Tetragonal InScCu2O2Te2 from first principles

This crystal was built from LuScCu2O2Se2 (P4mm) by replacing Se by Te, then replacing Lu by In.

How was it computed?
Structure relaxed by r2SCAN in our DFT code. Relaxed separately: PBEsol (our DFT code), BLYP+U (VASP; U = 5.2 eV on Cu d) and the machine-learned potential SevenNet-l3i5.

Computing times, on virtual CPUs of a shared AMD EPYC server
Method | k-points | One run
r2SCAN (our DFT code) | 9×9×4 | 69 s on 1 CPU
PBEsol (our DFT code) | 9×9×4 | 59 s on 1 CPU
BLYP+U (VASP) | 9×9×4 | not given
MS2 (VASP) | 9×9×4 | not given
HSE06 (our DFT code) | 9×9×4 | 58 s on 8 CPUs
SevenNet-l3i5 | n/a | under 1 s on 1 CPU
One run is the wall time to compute the 8-atom cell from scratch, at fixed geometry with those k-points, plus any analysis of its bands, orbitals and charges, which differs between methods.

The density of states is a broadened average over interpolated bands, and can be 20% or more from the value at the Fermi level itself.

Where are the atoms?
data_InScCu2O2Te2
_symmetry_space_group_name_H-M 'P4mm'
_symmetry_Int_Tables_number 99
_cell_length_a 3.86
_cell_length_b 3.86
_cell_length_c 9.555
_cell_angle_alpha 90
_cell_angle_beta 90
_cell_angle_gamma 90
loop_
_atom_site_label
_atom_site_fract_x
_atom_site_fract_y
_atom_site_fract_z
O1 0 0.5 0.8658
Sc1 0.5 0.5 0.784
Cu1 0 0.5 0.3777
Te1 0 0 0.5603
Te2 0.5 0.5 0.1892
In1 0 0 0.9895

What is known of its stability?
At 0 K, r2SCAN finds no imaginary vibration at the zone centre, though the hybrid HSE06 in our DFT code finds almost no stiffness against one strain.

What does the calculation predict?
Formation energy (eV/atom): r2SCAN gives −1.273, PBEsol gives −1.165, SevenNet-l3i5 gives −1.185
Volume per atom (Å³): r2SCAN gives 17.79, PBEsol gives 17.33, BLYP+U gives 20.07, SevenNet-l3i5 gives 19.27
Bulk modulus (GPa): PBEsol gives 62
Density of states at E_F (states/eV per atom): r2SCAN gives 0.24, PBEsol gives 0.24, BLYP+U gives 0.33
Shear modulus (GPa): PBEsol gives 18
Highest phonon at Γ (cm⁻¹): r2SCAN gives 498, PBEsol gives 498, SevenNet-l3i5 gives 481

It has no band gap in r2SCAN. It has none in HSE06 either.